Relaxed structures from a DFT study of interstitial Cu in InSb (F-43m)

They can include metastable forms and reference structures, such as a clean host or a free molecule. Learned potentials proposed many of the starting structures, and made any amorphous part.

A periodic cell (CuIn27Sb27, charge +1), relaxed in r2SCAN+rVV10:
55
Lattice="9.7811 0 -9.7811 0 9.7811 -9.7811 9.7811 9.7811 0" pbc="T T T"
Sb 11.432 11.38 -17.961
Sb 14.665 14.638 -17.963
Sb 17.937 17.877 -17.958
In 16.28 13.029 -16.302
Sb 11.403 8.132 -14.676
Sb 8.137 11.387 -14.688
Sb 14.67 11.374 -14.687
Sb 17.941 14.642 -14.696
Sb 11.381 14.654 -14.659
Sb 14.638 17.916 -14.692
Cu 13.742 15.575 -13.765
In 6.599 6.522 -13.055
In 9.779 9.768 -13.062
In 13.029 12.93 -13.029
Sb 11.409 4.884 -11.426
Sb 14.658 8.134 -11.418
Sb 8.146 8.173 -11.398
Sb 4.882 11.396 -11.444
Sb 11.369 11.39 -11.384
Sb 17.94 11.385 -11.444
Sb 8.13 14.65 -11.434
Sb 14.656 14.667 -11.41
Sb 11.391 17.923 -11.412
In 6.579 3.22 -9.778
In 3.245 6.533 -9.778
In 9.79 6.517 -9.805
In 6.496 9.794 -9.781
In 13.051 9.77 -9.79
In 19.546 9.768 -9.781
In 9.761 13.062 -9.773
Sb 8.157 4.912 -8.159
Sb 4.892 8.144 -8.157
Sb 11.369 8.187 -8.167
Sb 8.131 11.422 -8.16
Sb 14.668 11.408 -8.164
Sb 11.424 14.658 -8.158
In 9.765 3.196 -6.587
In 12.998 6.497 -6.626
In 16.332 9.753 -6.585
In 3.267 3.253 -6.521
In 6.511 6.516 -6.52
In 3.249 9.747 -6.525
In 9.748 9.804 -6.514
In 9.796 16.276 -6.528
Sb 4.886 4.887 -4.9
Sb 8.141 8.146 -4.902
Sb 11.412 11.407 -4.905
In 6.508 3.243 -3.287
In 3.257 6.509 -3.27
In 6.51 9.75 -3.261
In 13.008 9.766 -3.259
In 9.792 13.03 -3.269
In 9.752 6.528 -3.248
In 3.255 3.24 -0.038
In 6.503 6.494 -0.026

A periodic cell (CuIn27Sb27, charge -1), relaxed in r2SCAN+rVV10:
55
Lattice="9.7811 0 -9.7811 0 9.7811 -9.7811 9.7811 9.7811 0" pbc="T T T"
In 9.842 9.841 -19.505
In 13.095 13.148 -19.493
In 16.362 16.376 -19.519
Sb 11.468 11.49 -17.879
Sb 18.001 17.981 -17.874
Sb 14.733 14.742 -17.841
In 6.588 9.865 -16.261
In 9.847 13.146 -16.258
In 13.107 9.867 -16.239
Cu 14.081 14.106 -15.222
Sb 18.118 14.648 -14.697
Sb 11.455 8.22 -14.641
Sb 8.223 11.483 -14.64
Sb 14.73 11.502 -14.621
Sb 11.489 14.741 -14.611
Sb 14.757 18.074 -14.587
In 15.606 15.504 -13.727
In 13.061 6.551 -13.022
In 9.603 9.615 -13.001
In 16.363 9.823 -12.983
In 3.314 9.872 -12.97
In 6.555 13.079 -13.013
In 9.832 16.391 -12.971
In 12.998 13.01 -12.852
Sb 7.772 7.826 -11.793
Sb 11.43 4.949 -11.366
Sb 14.693 8.189 -11.381
Sb 11.28 11.29 -11.43
Sb 17.99 11.464 -11.359
Sb 8.188 14.72 -11.381
Sb 4.937 11.486 -11.332
Sb 11.487 17.985 -11.336
Sb 14.631 14.637 -11.218
In 9.604 6.639 -9.961
In 6.579 9.62 -9.954
In 12.999 9.794 -9.768
In 9.792 13.015 -9.78
In 6.549 3.25 -9.682
In 3.279 6.555 -9.65
Sb 8.145 11.3 -8.278
Sb 11.326 8.123 -8.235
Sb 8.193 4.947 -8.14
Sb 4.934 8.225 -8.105
Sb 14.668 11.377 -8.126
Sb 11.427 14.643 -8.13
In 9.802 9.8 -6.559
In 6.715 13.018 -6.561
In 3.296 3.26 -6.487
In 6.547 6.549 -6.499
In 0.114 6.557 -6.508
In 13.071 6.748 -6.488
Sb 4.914 4.916 -4.869
Sb 8.187 8.19 -4.869
Sb 11.444 11.381 -4.888
In 0.105 3.256 -3.231

A periodic cell (CuIn27Sb27, charge -1, atomic moments summing to 1 μB), relaxed in r2SCAN+rVV10:
55
Lattice="9.7811 0 -9.7811 0 9.7811 -9.7811 9.7811 9.7811 0" pbc="T T T"
In 9.827 9.805 -19.528
In 13.088 13.119 -19.466
In 16.338 16.329 -19.516
Sb 11.448 11.446 -17.898
Sb 17.981 17.975 -17.895
Sb 14.718 14.732 -17.801
In 9.882 13.12 -16.255
In 13.104 9.868 -16.242
Cu 14.162 14.144 -15.173
Sb 18.074 14.632 -14.716
Sb 14.697 18.102 -14.652
Sb 11.463 8.199 -14.644
Sb 8.22 11.486 -14.639
Sb 14.737 11.512 -14.612
Sb 11.543 14.733 -14.621
In 15.814 15.781 -13.511
In 13.076 6.557 -13
In 9.611 9.607 -13.04
In 16.35 9.81 -12.993
In 6.558 13.078 -13.004
In 9.822 16.328 -13.005
In 12.979 12.966 -12.875
Sb 7.812 7.843 -11.744
Sb 11.446 4.935 -11.36
Sb 14.705 8.194 -11.361
Sb 11.269 11.271 -11.428
Sb 17.985 11.452 -11.363
Sb 8.185 14.72 -11.375
Sb 11.457 17.975 -11.376
Sb 4.926 11.483 -11.343
Sb 14.61 14.61 -11.261
In 9.625 6.585 -9.937
In 6.528 9.617 -9.94
In 13.018 9.802 -9.767
In 9.778 13.007 -9.788
In 6.569 3.257 -9.697
In 3.256 6.561 -9.695
Sb 8.14 11.282 -8.284
Sb 11.315 8.142 -8.247
Sb 11.411 14.651 -8.151
Sb 8.204 4.932 -8.116
Sb 4.917 8.197 -8.102
Sb 14.665 11.418 -8.129
In 6.694 12.983 -6.577
In 6.6 0.095 -6.513
In 3.297 3.306 -6.494
In 0.088 6.563 -6.523
In 6.565 6.559 -6.489
In 13.045 6.726 -6.518
In 9.801 9.806 -6.542
Sb 4.929 4.931 -4.856
Sb 8.203 8.196 -4.858
Sb 11.438 11.43 -4.902
In 3.273 0.101 -3.193
In 0.082 3.263 -3.216

A periodic cell (CuIn27Sb27, charge -2, atomic moments summing to 0.5 μB), relaxed in r2SCAN+rVV10:
55
Lattice="9.7811 0 -9.7811 0 9.7811 -9.7811 9.7811 9.7811 0" pbc="T T T"
In 9.838 9.838 -19.51
In 13.097 13.149 -19.475
In 16.345 16.346 -19.528
Sb 11.466 11.481 -17.879
Sb 17.993 17.982 -17.89
Sb 14.726 14.751 -17.825
In 6.594 9.858 -16.262
In 13.114 9.873 -16.235
In 9.865 13.147 -16.25
Cu 14.055 14.071 -15.254
Sb 18.119 14.656 -14.704
Sb 11.461 8.219 -14.639
Sb 8.225 11.486 -14.639
Sb 14.738 11.506 -14.614
Sb 11.505 14.752 -14.614
Sb 14.773 18.07 -14.573
In 15.58 15.466 -13.751
In 13.067 6.558 -13.008
In 9.605 9.615 -13
In 16.348 9.817 -12.998
In 3.312 9.864 -12.97
In 6.563 13.082 -13.003
In 9.822 16.361 -12.987
In 13 13.013 -12.869
Sb 7.774 7.827 -11.789
Sb 11.433 4.945 -11.359
Sb 14.702 8.2 -11.369
Sb 11.282 11.295 -11.43
Sb 17.985 11.462 -11.364
Sb 8.192 14.733 -11.376
Sb 4.932 11.489 -11.331
Sb 11.471 17.988 -11.346
Sb 14.627 14.64 -11.217
In 9.61 6.64 -9.953
In 6.576 9.623 -9.952
In 12.999 9.799 -9.769
In 9.785 13.017 -9.786
In 6.55 3.253 -9.689
In 3.268 6.565 -9.662
Sb 8.143 11.306 -8.276
Sb 11.338 8.127 -8.223
Sb 8.2 4.941 -8.133
Sb 4.933 8.221 -8.103
Sb 14.673 11.383 -8.12
Sb 11.427 14.647 -8.133
In 9.8 9.803 -6.561
In 6.699 13.023 -6.558
In 3.297 3.269 -6.487
In 0.111 6.567 -6.518
In 6.558 6.557 -6.494
In 13.084 6.735 -6.474
Sb 4.921 4.922 -4.862
Sb 8.198 8.2 -4.861
Sb 11.448 11.387 -4.886
In 0.096 3.26 -3.232

A periodic cell (CuIn27Sb27, atomic moments summing to 0.5 μB), relaxed in r2SCAN+rVV10:
55
Lattice="9.7811 0 -9.7811 0 9.7811 -9.7811 9.7811 9.7811 0" pbc="T T T"
Sb 11.415 11.368 -17.982
Sb 14.665 14.648 -17.975
Sb 17.953 17.893 -17.971
In 16.273 13.034 -16.32
Sb 11.403 8.147 -14.675
Sb 8.141 11.385 -14.695
Sb 14.675 11.386 -14.689
Sb 11.386 14.637 -14.687
Sb 17.915 14.649 -14.692
Sb 14.653 17.918 -14.692
Cu 13.562 15.745 -13.591
In 13.032 19.54 -13.051
In 6.551 6.513 -13.043
In 9.774 9.781 -13.049
In 13.022 12.957 -13.045
Sb 11.404 4.891 -11.427
Sb 8.146 8.153 -11.413
Sb 14.665 8.16 -11.415
Sb 4.892 11.387 -11.433
Sb 11.38 11.396 -11.384
Sb 17.968 11.379 -11.438
Sb 8.133 14.652 -11.437
Sb 14.654 14.661 -11.405
Sb 11.443 17.871 -11.449
In 3.261 6.51 -9.756
In 9.783 6.521 -9.789
In 6.518 9.778 -9.778
In 13.046 9.789 -9.775
In 16.336 12.983 -9.811
In 9.755 13.051 -9.781
In 9.799 19.495 -9.83
Sb 8.144 4.896 -8.176
Sb 11.397 8.168 -8.159
Sb 8.141 11.412 -8.152
Sb 14.682 11.413 -8.153
Sb 4.896 8.142 -8.149
Sb 11.403 14.655 -8.146
In 9.761 3.198 -6.591
In 13.014 6.488 -6.593
In 16.335 9.746 -6.59
In 6.52 6.503 -6.524
In 3.25 9.766 -6.533
In 9.761 9.78 -6.524
In 13.045 13.032 -6.524
In 9.78 16.289 -6.517
Sb 4.886 4.885 -4.893
Sb 8.148 8.136 -4.901
Sb 11.412 11.397 -4.904
In 6.514 3.234 -3.289
In 3.262 6.525 -3.264
In 9.767 6.498 -3.278
In 6.526 9.768 -3.272
In 9.788 13.037 -3.284
In 3.249 3.236 -0.041
In 6.513 6.506 -0.033

A periodic cell (CuIn27Sb27, charge +1), relaxed in r2SCAN+rVV10:
55
Lattice="9.7811 0 -9.7811 0 9.7811 -9.7811 9.7811 9.7811 0" pbc="T T T"
Sb 11.418 11.364 -17.925
Sb 14.681 14.659 -17.9
Sb 17.886 17.902 -17.869
In 9.798 6.534 -16.264
In 6.506 9.798 -16.25
In 16.325 13.046 -16.267
In 13.051 16.311 -16.297
Sb 11.416 8.178 -14.653
Sb 8.182 11.439 -14.687
Sb 11.442 14.688 -14.651
Sb 14.681 11.435 -14.646
Sb 17.927 14.702 -14.645
Sb 14.674 17.92 -14.633
In 9.788 3.296 -13.024
In 6.529 6.531 -12.99
In 13.071 6.559 -13.043
In 9.795 9.818 -13.031
In 16.313 9.805 -13.022
In 13.056 13.052 -13.008
Sb 11.416 4.944 -11.429
Sb 8.161 8.192 -11.408
Sb 14.687 8.171 -11.399
Sb 4.969 11.441 -11.403
Sb 11.426 11.425 -11.392
Sb 17.935 11.446 -11.406
Sb 8.183 14.712 -11.38
Sb 14.674 14.686 -11.379
Sb 11.425 17.951 -11.331
Cu 2.718 10.459 -10.423
In 6.512 3.257 -9.759
In 13.03 3.331 -9.786
In 16.278 6.518 -9.767
In 9.808 6.576 -9.789
In 13.049 9.784 -9.772
In 9.809 13.058 -9.767
In 3.289 6.516 -9.718
In 6.557 9.79 -9.742
In 19.446 9.767 -9.736
Sb 8.165 4.92 -8.192
Sb 4.926 8.162 -8.122
Sb 11.427 8.171 -8.131
Sb 8.171 11.446 -8.133
Sb 14.676 11.405 -8.134
Sb 11.41 14.687 -8.118
In 3.268 3.259 -6.523
In 9.783 3.337 -6.531
In 6.563 6.518 -6.514
In 3.303 9.771 -6.483
In 9.796 9.807 -6.517
Sb 4.881 4.918 -4.913
Sb 8.153 8.194 -4.892
Sb 11.402 11.449 -4.879
In 3.276 0.037 -3.298
In 6.582 3.359 -3.314
In 9.777 6.556 -3.285

A periodic cell (CuIn27Sb27, charge +1), relaxed in r2SCAN+rVV10:
55
Lattice="9.7811 0 -9.7811 0 9.7811 -9.7811 9.7811 9.7811 0" pbc="T T T"
Sb 11.368 11.387 -17.977
Sb 14.594 14.679 -17.988
Sb 17.894 17.939 -17.973
In 16.259 13.104 -16.37
In 19.513 16.308 -16.355
Sb 11.462 8.106 -14.681
Sb 8.113 11.386 -14.715
Sb 14.645 11.394 -14.704
Sb 11.363 14.681 -14.72
Sb 17.913 14.667 -14.695
Sb 14.646 17.911 -14.697
Cu 12.257 10.596 -13.824
In 9.706 9.75 -13.071
In 16.291 16.301 -13.071
In 16.277 9.767 -13.049
In 13.026 13.149 -13.046
Sb 8.097 14.68 -11.481
Sb 11.388 4.859 -11.44
Sb 8.156 8.106 -11.415
Sb 14.659 8.139 -11.425
Sb 4.863 11.372 -11.442
Sb 11.382 11.412 -11.426
Sb 17.915 11.404 -11.446
Sb 14.706 14.669 -11.395
Sb 11.391 17.908 -11.448
In 9.799 6.486 -9.784
In 6.522 9.773 -9.822
In 13.034 9.767 -9.808
In 16.314 13.003 -9.775
In 9.696 13.094 -9.805
In 13.016 16.289 -9.812
Sb 8.146 4.879 -8.163
Sb 4.918 8.1 -8.202
Sb 11.381 8.171 -8.179
Sb 8.111 11.417 -8.172
Sb 14.64 11.408 -8.174
Sb 11.391 14.668 -8.178
In 13.002 6.534 -6.551
In 3.268 9.741 -6.648
In 16.253 9.759 -6.553
In 9.763 3.225 -6.54
In 6.515 6.489 -6.52
In 9.754 9.795 -6.548
In 13.008 13.03 -6.545
Sb 4.874 4.856 -4.919
Sb 8.119 8.168 -4.926
Sb 11.393 11.398 -4.916
In 6.487 3.215 -3.284
In 9.745 6.534 -3.305
In 13.015 9.755 -3.295
In 9.762 13.023 -3.299
In 3.289 6.463 -3.243
In 9.755 9.753 -0.055
In 3.23 3.214 -0.042
In 6.5 6.496 -0.015

A periodic cell (CuIn64Sb64, charge +1), relaxed in r2SCAN+rVV10:
129
Lattice="-13.0415 0 13.0415 0 13.0415 13.0415 -13.0415 13.0415 0" pbc="T T T"
In -0.012 0.008 0.008
In -3.251 3.253 0.005
In -9.796 9.802 0.016
In -0.006 3.249 3.251
In -6.511 3.259 3.256
In -9.769 6.526 3.261
In -13.038 9.786 3.264
In -6.517 9.782 3.265
In -9.786 13.042 3.265
Sb -4.883 4.889 4.884
Sb -8.143 8.152 4.891
Sb -11.409 11.41 4.894
Sb -14.671 14.664 4.888
In -9.775 3.262 6.519
In -3.259 3.254 6.511
In -13.027 6.518 6.515
In -6.514 6.516 6.513
In 0 6.466 6.465
In -16.278 9.772 6.518
In -9.776 9.781 6.519
In -3.262 9.777 6.522
In -13.041 13.039 6.519
In -6.516 13.034 6.518
In -9.778 16.278 6.52
Sb -8.147 4.893 8.144
Sb -4.892 8.149 8.146
Sb -11.406 8.151 8.146
Sb -8.146 11.409 8.148
Sb -17.935 14.661 8.144
Sb -14.666 17.929 8.149
Sb -14.667 11.409 8.151
Sb -11.411 14.665 8.152
In -9.805 0.014 9.796
In -13.041 3.268 9.786
In -6.524 3.259 9.769
In -16.277 6.522 9.775
In -9.779 6.52 9.776
In -3.263 6.521 9.771
In -19.476 9.796 9.787
In -13.032 9.781 9.777
In -6.521 9.779 9.778
In -0.021 9.799 9.8
In -16.294 13.044 9.772
In -9.777 13.037 9.778
In -3.268 13.041 9.787
In -13.042 16.294 9.776
In -6.518 16.28 9.779
In -9.793 19.474 9.799
Sb -11.411 4.896 11.409
Sb -8.15 8.149 11.405
Sb -14.665 8.156 11.409
Sb -17.924 11.446 11.438
Sb -11.409 11.414 11.407
Sb -4.896 11.41 11.41
Sb -21.195 14.677 11.405
Sb -14.673 14.673 11.411
Sb -8.152 14.667 11.412
Sb -17.93 17.926 11.397
Sb -11.444 17.922 11.446
Sb -14.683 21.192 11.411
In -9.788 3.261 13.035
In -19.499 6.477 13.041
In -13.04 6.523 13.039
In -6.519 6.515 13.026
In -16.291 9.784 13.039
In -9.78 9.78 13.031
In -3.269 9.784 13.041
In -13.036 13.046 13.036
In -6.521 13.04 13.041
In -16.304 16.307 13.038
In -9.771 16.298 13.045
In -19.582 13.063 13.058
In -13.061 19.584 13.061
Sb -14.666 4.891 14.668
Sb -17.926 8.16 14.668
Sb -11.411 8.155 14.665
Sb -21.191 11.413 14.681
Sb -14.67 11.421 14.668
Sb -8.154 11.41 14.665
Sb -24.45 14.669 14.668
Sb -17.932 14.681 14.674
Sb -11.413 14.676 14.67
Sb -4.889 14.667 14.668
Sb -21.188 17.925 14.656
Sb -14.68 17.933 14.676
Sb -8.144 17.938 14.664
Sb -17.932 21.181 14.661
Sb -11.408 21.194 14.679
Sb -14.672 24.446 14.67
In -16.294 6.517 16.298
In -9.779 6.515 16.273
In -13.044 9.782 16.289
In -6.526 9.77 16.277
In -16.302 13.048 16.3
In -9.778 13.044 16.29
In -3.255 13.04 16.293
In -19.567 16.308 16.304
In -13.041 16.308 16.302
In -16.309 19.564 16.306
Sb -14.664 8.155 17.931
Sb -17.922 11.409 17.928
Sb -11.446 11.447 17.922
Sb -21.185 14.664 17.928
Sb -14.678 14.683 17.93
Sb -8.151 14.666 17.927
Sb -24.424 17.905 17.907
Sb -17.941 17.938 17.936
Sb -11.399 17.93 17.924
Sb -21.188 21.177 17.913
Sb -14.661 21.183 17.926
Sb -17.91 24.413 17.904
In -9.805 9.787 19.472
In -6.471 13.033 19.502
In -13.064 13.064 19.581
In -16.308 16.31 19.564
In -19.572 19.564 19.567
Sb -14.682 11.413 21.194
Sb -17.928 14.666 21.186
Sb -11.413 14.682 21.192
Sb -21.185 17.911 21.185
Sb -14.662 17.931 21.183
Sb -24.472 21.193 21.202
Sb -17.916 21.18 21.179
Sb -21.204 24.466 21.191
Cu -22.119 22.122 22.118
Sb -14.671 14.671 24.448
Sb -17.905 17.911 24.423
Sb -21.195 21.199 24.468
Sb -24.463 24.458 24.46

A periodic cell (CuIn27Sb27, charge +1), relaxed in r2SCAN+rVV10:
55
Lattice="9.7811 0 -9.7811 0 9.7811 -9.7811 9.7811 9.7811 0" pbc="T T T"
Sb 11.416 11.395 -17.972
Sb 14.675 14.635 -17.968
Sb 17.917 17.928 -18.012
In 19.524 16.336 -16.352
Sb 11.435 8.121 -14.725
Sb 8.123 11.414 -14.744
Sb 14.706 11.376 -14.688
Sb 11.407 14.654 -14.709
Sb 17.941 14.657 -14.719
Sb 14.639 17.933 -14.736
In 9.713 9.726 -13.168
In 13.043 13.006 -13.134
In 9.79 16.281 -13.067
In 16.307 16.338 -13.141
Sb 11.383 11.327 -11.453
Sb 8.145 14.645 -11.464
Sb 11.41 17.923 -11.455
Sb 11.421 4.87 -11.448
Sb 8.146 8.122 -11.442
Sb 14.676 8.117 -11.446
Sb 4.89 11.385 -11.443
Sb 17.937 11.415 -11.448
Sb 14.696 14.646 -11.446
Cu 12.426 13.535 -10.464
In 6.549 3.249 -9.791
In 9.793 6.497 -9.825
In 3.307 6.6 -9.809
In 13.052 9.727 -9.801
In 6.523 9.766 -9.822
In 9.701 13 -9.802
Sb 8.166 4.888 -8.178
Sb 11.411 8.113 -8.181
Sb 8.151 11.353 -8.155
Sb 14.663 11.399 -8.202
Sb 11.428 14.661 -8.191
Sb 4.935 8.154 -8.139
In 9.794 3.245 -6.569
In 13.047 6.482 -6.564
In 16.294 9.763 -6.582
In 6.529 13.027 -6.556
In 6.548 6.497 -6.53
In 3.266 9.794 -6.546
In 9.814 9.751 -6.537
In 13.057 13.02 -6.542
Sb 4.896 4.872 -4.926
Sb 8.167 8.137 -4.907
Sb 11.414 11.404 -4.923
In 6.506 3.236 -3.294
In 3.268 6.496 -3.292
In 6.542 9.751 -3.261
In 13.038 9.777 -3.293
In 9.791 13.039 -3.298
In 3.263 3.239 -0.038
In 6.517 6.48 -0.04
In 9.788 9.787 -0.049

A periodic cell (CuIn27Sb27, charge +1), relaxed in HSE06:
55
Lattice="9.7811 0 -9.7811 0 9.7811 -9.7811 9.7811 9.7811 0" pbc="T T T"
Sb 11.428 11.379 -17.96
Sb 14.657 14.643 -17.959
Sb 17.938 17.878 -17.96
In 16.281 13.034 -16.303
Sb 11.404 8.131 -14.678
Sb 8.141 11.391 -14.684
Sb 14.667 11.38 -14.684
Sb 11.379 14.65 -14.672
Sb 17.938 14.645 -14.69
Sb 14.653 17.928 -14.695
Cu 13.739 15.584 -13.76
In 9.778 9.766 -13.064
In 6.603 6.528 -13.044
In 13.02 12.932 -13.025
Sb 11.407 4.882 -11.427
Sb 14.659 8.133 -11.42
Sb 8.15 8.174 -11.394
Sb 4.883 11.395 -11.441
Sb 11.368 11.386 -11.387
Sb 17.941 11.385 -11.444
Sb 8.134 14.652 -11.433
Sb 14.664 14.658 -11.405
Sb 11.393 17.922 -11.413
In 6.578 3.212 -9.777
In 9.785 6.51 -9.804
In 6.496 9.793 -9.778
In 13.048 9.769 -9.791
In 9.76 13.058 -9.774
In 13.026 16.31 -9.78
Sb 8.152 4.905 -8.159
Sb 4.889 8.14 -8.159
Sb 11.367 8.179 -8.172
Sb 8.132 11.417 -8.157
Sb 14.665 11.403 -8.163
Sb 11.419 14.658 -8.159
In 9.763 3.198 -6.588
In 12.998 6.514 -6.626
In 16.343 9.764 -6.587
In 6.51 6.516 -6.521
In 3.251 9.75 -6.526
In 9.752 9.798 -6.514
In 13.046 13.035 -6.525
In 9.793 16.278 -6.527
Sb 4.886 4.884 -4.902
Sb 8.142 8.143 -4.901
Sb 11.413 11.404 -4.907
In 6.509 3.247 -3.284
In 3.257 6.507 -3.271
In 9.757 6.525 -3.254
In 6.51 9.754 -3.263
In 13.012 9.769 -3.26
In 9.792 13.03 -3.271
In 3.253 3.24 -0.036
In 6.503 6.494 -0.025
In 9.765 9.767 -0.003

A periodic cell (CuIn27Sb27, net moment 1 μB), relaxed in HSE06:
55
Lattice="9.7811 0 -9.7811 0 9.7811 -9.7811 9.7811 9.7811 0" pbc="T T T"
In 16.298 16.298 -19.543
Sb 11.412 11.342 -18.016
Sb 17.989 17.935 -17.997
Sb 14.666 14.674 -17.911
In 16.349 19.521 -16.384
In 16.308 13.042 -16.291
Sb 11.414 8.137 -14.697
Sb 8.122 11.39 -14.698
Sb 14.662 11.414 -14.678
Sb 11.323 14.617 -14.737
Sb 17.939 14.673 -14.672
Sb 14.684 17.913 -14.692
Cu 13.19 16.097 -13.213
In 9.778 9.775 -13.085
In 6.525 6.508 -13.018
In 16.29 9.781 -13.05
In 13.028 13.047 -13.046
Sb 11.537 17.776 -11.573
Sb 11.422 4.867 -11.431
Sb 14.676 8.123 -11.433
Sb 8.152 8.164 -11.42
Sb 17.985 11.345 -11.426
Sb 4.885 11.409 -11.423
Sb 11.4 11.401 -11.435
Sb 8.13 14.65 -11.397
Sb 14.728 14.609 -11.362
In 9.884 19.418 -9.918
In 9.787 6.502 -9.819
In 6.509 9.782 -9.789
In 13.048 9.764 -9.821
In 16.376 12.925 -9.755
In 3.275 13.042 -9.772
In 9.78 13.02 -9.787
In 13.075 16.244 -9.778
Sb 8.156 4.89 -8.172
Sb 4.885 8.146 -8.167
Sb 11.399 8.151 -8.182
Sb 8.135 11.409 -8.157
Sb 14.661 11.377 -8.161
Sb 11.404 14.646 -8.158
In 9.753 3.143 -6.616
In 6.512 6.512 -6.541
In 12.995 6.519 -6.525
In 3.26 9.785 -6.534
In 9.774 9.775 -6.544
In 13.043 13.021 -6.534
In 9.774 16.295 -6.545
Sb 4.886 4.876 -4.912
Sb 8.128 8.158 -4.918
Sb 11.404 11.397 -4.913
In 6.517 3.255 -3.269
In 3.256 6.506 -3.281
In 9.712 6.466 -3.314
In 13.078 9.776 -3.313
In 9.779 13.022 -3.27

A periodic cell (CuIn27Sb27, charge -1), relaxed in HSE06:
55
Lattice="9.7811 0 -9.7811 0 9.7811 -9.7811 9.7811 9.7811 0" pbc="T T T"
In 9.84 9.839 -19.507
In 13.093 13.14 -19.505
In 16.369 16.381 -19.521
Sb 11.467 11.488 -17.879
Sb 14.732 14.739 -17.858
Sb 18.003 17.983 -17.868
In 6.579 9.863 -16.261
In 9.836 13.138 -16.258
In 13.102 9.853 -16.245
Cu 14.081 14.104 -15.226
Sb 18.112 14.653 -14.696
Sb 11.447 8.218 -14.636
Sb 8.219 11.471 -14.635
Sb 14.725 11.487 -14.623
Sb 11.477 14.738 -14.615
Sb 14.751 18.075 -14.592
In 15.605 15.514 -13.728
In 13.058 6.548 -13.023
In 9.612 9.623 -12.987
In 16.365 9.821 -12.981
In 3.311 9.869 -12.979
In 6.553 13.074 -13.015
In 9.83 16.39 -12.969
In 13.002 13.015 -12.851
Sb 7.791 7.841 -11.772
Sb 11.425 4.95 -11.366
Sb 14.691 8.186 -11.382
Sb 11.293 11.299 -11.424
Sb 17.988 11.467 -11.359
Sb 8.186 14.715 -11.381
Sb 4.939 11.475 -11.339
Sb 11.488 17.985 -11.337
Sb 14.634 14.643 -11.224
In 9.613 6.641 -9.952
In 6.59 9.629 -9.946
In 13.005 9.793 -9.764
In 9.793 13.016 -9.776
In 6.545 3.258 -9.687
In 3.278 6.548 -9.656
Sb 8.148 11.309 -8.264
Sb 11.332 8.126 -8.229
Sb 8.194 4.948 -8.143
Sb 4.936 8.221 -8.116
Sb 14.672 11.386 -8.128
Sb 11.428 14.644 -8.13
In 9.805 9.799 -6.554
In 6.714 13.023 -6.555
In 3.296 3.26 -6.488
In 0.113 6.549 -6.505
In 6.545 6.547 -6.503
In 13.073 6.746 -6.49
Sb 4.915 4.916 -4.869
Sb 8.186 8.187 -4.871
Sb 11.441 11.389 -4.886
In 0.098 3.262 -3.236

A periodic cell (CuIn27Sb27, charge -2, net moment 1 μB), relaxed in HSE06:
55
Lattice="9.7811 0 -9.7811 0 9.7811 -9.7811 9.7811 9.7811 0" pbc="T T T"
In 9.836 9.836 -19.512
In 13.099 13.143 -19.483
In 16.348 16.345 -19.532
Sb 11.463 11.48 -17.88
Sb 17.991 17.982 -17.889
Sb 14.726 14.748 -17.838
In 6.586 9.853 -16.263
In 13.11 9.861 -16.238
In 9.857 13.142 -16.247
Cu 14.05 14.059 -15.266
Sb 18.114 14.658 -14.702
Sb 11.451 8.216 -14.634
Sb 8.219 11.474 -14.636
Sb 14.736 11.492 -14.615
Sb 11.498 14.749 -14.616
Sb 14.764 18.069 -14.58
In 15.575 15.471 -13.758
In 13.067 6.56 -13.007
In 9.614 9.626 -12.986
In 16.351 9.813 -12.995
In 3.308 9.86 -12.977
In 6.565 13.08 -13.002
In 9.816 16.355 -12.988
In 13.004 13.016 -12.869
Sb 7.794 7.841 -11.768
Sb 11.43 4.947 -11.359
Sb 14.701 8.201 -11.368
Sb 11.296 11.306 -11.424
Sb 17.984 11.465 -11.364
Sb 8.19 14.729 -11.375
Sb 11.467 17.986 -11.351
Sb 4.935 11.479 -11.338
Sb 14.629 14.645 -11.224
In 9.62 6.644 -9.943
In 6.589 9.634 -9.944
In 13.003 9.798 -9.764
In 9.784 13.02 -9.784
In 6.547 3.26 -9.693
In 3.267 6.561 -9.669
Sb 8.148 11.315 -8.262
Sb 11.344 8.127 -8.217
Sb 8.201 4.944 -8.136
Sb 4.937 8.217 -8.113
Sb 14.676 11.39 -8.121
Sb 11.428 14.649 -8.133
In 9.804 9.803 -6.556
In 6.699 13.026 -6.554
In 3.298 3.271 -6.487
In 0.105 6.562 -6.518
In 6.56 6.559 -6.495
In 13.084 6.728 -6.477
Sb 4.922 4.923 -4.86
Sb 8.199 8.202 -4.862
Sb 11.446 11.395 -4.884
In 0.092 3.266 -3.236

A periodic cell (CuIn27Sb27, charge +1), relaxed in DD-RSH-CAM:
55
Lattice="9.7811 0 -9.7811 0 9.7811 -9.7811 9.7811 9.7811 0" pbc="T T T"
Sb 11.429 11.378 -17.96
Sb 14.655 14.644 -17.956
Sb 17.938 17.877 -17.96
In 16.281 13.033 -16.304
Sb 11.404 8.13 -14.678
Sb 8.141 11.391 -14.684
Sb 14.665 11.382 -14.682
Sb 11.374 14.639 -14.682
Sb 17.935 14.647 -14.688
Sb 14.662 17.933 -14.705
Cu 13.732 15.59 -13.754
In 9.778 9.766 -13.065
In 6.606 6.536 -13.037
In 13.013 12.929 -13.018
Sb 11.408 4.881 -11.427
Sb 14.659 8.133 -11.42
Sb 8.155 8.179 -11.389
Sb 4.883 11.395 -11.443
Sb 11.363 11.38 -11.381
Sb 17.941 11.385 -11.444
Sb 14.674 14.649 -11.4
Sb 8.135 14.652 -11.434
Sb 11.394 17.921 -11.414
In 6.581 3.211 -9.772
In 9.786 6.509 -9.804
In 6.495 9.794 -9.777
In 13.05 9.77 -9.791
In 9.759 13.06 -9.773
In 13.03 16.307 -9.783
Sb 8.152 4.907 -8.158
Sb 4.89 8.139 -8.159
Sb 11.362 8.184 -8.177
Sb 8.132 11.418 -8.158
Sb 14.666 11.404 -8.163
Sb 11.421 14.658 -8.16
In 9.759 3.195 -6.59
In 12.99 6.52 -6.63
In 16.344 9.768 -6.589
In 6.51 6.515 -6.521
In 3.251 9.75 -6.526
In 9.751 9.8 -6.513
In 13.047 13.035 -6.524
In 9.792 16.277 -6.527
Sb 4.886 4.884 -4.901
Sb 8.142 8.141 -4.901
Sb 11.414 11.404 -4.906
In 6.509 3.247 -3.285
In 3.257 6.507 -3.272
In 9.759 6.521 -3.257
In 6.51 9.754 -3.263
In 13.015 9.766 -3.264
In 9.791 13.029 -3.272
In 3.253 3.24 -0.036
In 6.503 6.494 -0.024
In 9.765 9.767 -0.002
